Relaxed structures: MgHgTe2

Films of MgHgTe2 with (100) faces were cut to different thicknesses. Each has the bulk's composition, and bare surfaces. Indices refer to the conventional cell of the ordered crystal (Pmn21). On the cubic axes of the simpler crystal in which Mg and Hg aren't told apart, (100) is of the type {110}. The in-plane lattice was held at the bulk's, and all atoms relaxed.

The (100) surface of MgHgTe2 (Pmn21), 4.6 Å film, relaxed in HSE06:
8
Lattice="9.1811 0 0 0 6.5089 0 0 0 15.2964" pbc="T T F"
Te 5.722 1.88 6.216
Te 1.122 1.836 6.291
Hg 3.428 3.042 7.305
Mg 8.008 2.964 7.31
Mg 1.173 6.218 7.986
Hg 5.753 6.297 7.992
Te 8.059 5.091 9.005
Te 3.459 5.134 9.081

The (100) surface of MgHgTe2 (Pmn21), 4.6 Å film, relaxed in PBEsol:
8
Lattice="9.1365 0 0 0 6.4565 0 0 0 15.2964" pbc="T T F"
Te 5.68 1.864 6.205
Te 1.116 1.837 6.271
Mg 7.958 2.925 7.343
Hg 3.406 3.018 7.315
Mg 1.178 6.153 7.953
Hg 5.731 6.246 7.981
Te 8.02 5.066 9.025
Te 3.456 5.092 9.091

The (100) surface of MgHgTe2 (Pmn21), 4.6 Å film, relaxed in r2SCAN:
8
Lattice="9.1908 0 0 0 6.5134 0 0 0 15.2964" pbc="T T F"
Te 5.727 1.89 6.195
Te 1.128 1.835 6.298
Hg 3.441 3.048 7.322
Mg 8.016 2.955 7.312
Mg 1.174 6.212 7.984
Hg 5.75 6.305 7.974
Te 8.063 5.092 8.999
Te 3.464 5.147 9.101

The (100) surface of MgHgTe2 (Pmn21), 6.9 Å film, relaxed in HSE06:
12
Lattice="9.1811 0 0 0 6.5089 0 0 0 17.5927" pbc="T T F"
Te 5.752 1.639 6.272
Te 1.106 1.583 6.355
Mg 8.033 3.014 6.941
Hg 3.411 2.971 6.988
Mg 1.144 0.19 8.796
Hg 5.792 0.413 8.796
Te 8.043 5.041 8.796
Te 3.481 5.108 8.796
Hg 3.411 2.971 10.605
Mg 8.033 3.014 10.652
Te 1.106 1.583 11.238
Te 5.752 1.639 11.321

The (100) surface of MgHgTe2 (Pmn21), 6.9 Å film, relaxed in PBEsol:
12
Lattice="9.1365 0 0 0 6.4565 0 0 0 17.5927" pbc="T T F"
Te 1.109 1.563 6.347
Te 5.703 1.605 6.268
Hg 3.391 2.944 7.036
Mg 7.983 2.971 6.969
Mg 1.148 0.21 8.796
Hg 5.786 0.444 8.796
Te 8.001 5.022 8.796
Te 3.49 5.092 8.796
Hg 3.391 2.944 10.556
Mg 7.983 2.971 10.624
Te 1.109 1.563 11.245
Te 5.703 1.605 11.324

The (100) surface of MgHgTe2 (Pmn21), 6.9 Å film, relaxed in r2SCAN:
12
Lattice="9.1908 0 0 0 6.5134 0 0 0 17.5927" pbc="T T F"
Te 5.756 1.639 6.247
Te 1.106 1.57 6.357
Mg 8.043 3.009 6.941
Hg 3.406 2.966 7.016
Mg 1.141 0.166 8.796
Hg 5.813 0.487 8.796
Te 8.041 5.035 8.796
Te 3.506 5.131 8.796
Hg 3.406 2.966 10.576
Mg 8.043 3.009 10.652
Te 1.106 1.57 11.236
Te 5.756 1.639 11.346

The (100) surface of MgHgTe2 (Pmn21), 9.2 Å film, relaxed in HSE06:
16
Lattice="9.1811 0 0 0 6.5089 0 0 0 19.8891" pbc="T T F"
Te 5.723 1.693 6.215
Te 1.083 1.609 6.284
Hg 3.381 2.927 7.094
Mg 8.01 2.924 7.123
Hg 5.717 0.131 8.513
Mg 1.146 0.14 8.623
Te 3.418 5.02 8.917
Te 8.054 5.001 8.914
Te 1.127 1.746 10.975
Te 5.763 1.765 10.972
Mg 8.035 3.394 11.266
Hg 3.464 3.385 11.376
Mg 1.171 6.179 12.766
Hg 5.8 6.182 12.795
Te 8.098 4.864 13.605
Te 3.458 4.948 13.675

The (100) surface of MgHgTe2 (Pmn21), 9.2 Å film, relaxed in PBEsol:
16
Lattice="9.1365 0 0 0 6.4565 0 0 0 19.8891" pbc="T T F"
Te 5.682 1.664 6.223
Te 1.076 1.605 6.27
Hg 3.362 2.886 7.138
Mg 7.958 2.869 7.198
Hg 5.7 0.149 8.537
Mg 1.153 0.15 8.605
Te 3.416 4.984 8.933
Te 8.015 4.982 8.948
Te 1.121 1.754 10.942
Te 5.72 1.755 10.956
Mg 7.984 3.378 11.284
Hg 3.436 3.377 11.352
Mg 1.179 6.098 12.691
Hg 5.775 6.114 12.751
Te 8.061 4.833 13.619
Te 3.454 4.892 13.666

The (100) surface of MgHgTe2 (Pmn21), 9.2 Å film, relaxed in r2SCAN:
16
Lattice="9.1908 0 0 0 6.5134 0 0 0 19.8891" pbc="T T F"
Te 5.728 1.698 6.189
Te 1.083 1.604 6.285
Hg 3.386 2.917 7.12
Mg 8.016 2.92 7.121
Hg 5.721 0.147 8.5
Mg 1.142 0.139 8.627
Te 3.422 5.033 8.925
Te 8.061 5.001 8.91
Te 1.13 1.744 10.979
Te 5.768 1.776 10.964
Mg 8.049 3.395 11.262
Hg 3.47 3.403 11.389
Mg 1.175 6.177 12.768
Hg 5.805 6.174 12.769
Te 8.108 4.86 13.604
Te 3.463 4.955 13.7

The (100) surface of MgHgTe2 (Pmn21), 11.5 Å film, relaxed in HSE06:
20
Lattice="9.1811 0 0 0 6.5089 0 0 0 22.1854" pbc="T T F"
Te 5.744 1.609 6.237
Te 1.101 1.539 6.326
Hg 3.407 2.883 7.029
Mg 8.025 2.904 7.041
Hg 5.761 0.189 8.647
Mg 1.146 0.129 8.719
Te 3.443 5.024 8.802
Te 8.065 4.98 8.817
Te 1.121 1.676 11.093
Te 5.778 1.707 11.093
Hg 3.455 3.347 11.093
Mg 8.05 3.369 11.093
Te 3.443 5.024 13.384
Te 8.065 4.98 13.368
Mg 1.146 0.129 13.467
Hg 5.761 0.189 13.539
Mg 8.025 2.904 15.145
Hg 3.407 2.883 15.157
Te 1.101 1.539 15.86
Te 5.744 1.609 15.949

The (100) surface of MgHgTe2 (Pmn21), 11.5 Å film, relaxed in PBEsol:
20
Lattice="9.1365 0 0 0 6.4565 0 0 0 22.1854" pbc="T T F"
Te 5.695 1.574 6.247
Te 1.102 1.521 6.325
Mg 7.972 2.844 7.098
Hg 3.388 2.853 7.083
Mg 1.154 0.141 8.722
Hg 5.738 0.205 8.667
Te 3.443 4.99 8.826
Te 8.024 4.96 8.825
Te 1.118 1.669 11.093
Te 5.747 1.697 11.093
Hg 3.434 3.317 11.093
Mg 8.011 3.361 11.093
Te 3.443 4.99 13.359
Te 8.024 4.96 13.36
Mg 1.154 0.141 13.463
Hg 5.738 0.205 13.519
Mg 7.972 2.844 15.088
Hg 3.388 2.853 15.103
Te 1.102 1.521 15.86
Te 5.695 1.574 15.938

The (100) surface of MgHgTe2 (Pmn21), 11.5 Å film, relaxed in r2SCAN:
20
Lattice="9.1908 0 0 0 6.5134 0 0 0 22.1854" pbc="T T F"
Te 5.749 1.611 6.212
Te 1.1 1.531 6.324
Mg 8.031 2.896 7.04
Hg 3.41 2.875 7.053
Hg 5.77 0.212 8.637
Mg 1.144 0.124 8.719
Te 3.451 5.038 8.804
Te 8.073 4.979 8.811
Te 1.118 1.671 11.093
Te 5.792 1.715 11.093
Hg 3.457 3.347 11.093
Mg 8.065 3.38 11.093
Te 3.451 5.038 13.381
Te 8.073 4.979 13.375
Mg 1.144 0.124 13.467
Hg 5.77 0.212 13.548
Hg 3.41 2.875 15.133
Mg 8.031 2.896 15.145
Te 1.1 1.531 15.861
Te 5.749 1.611 15.973
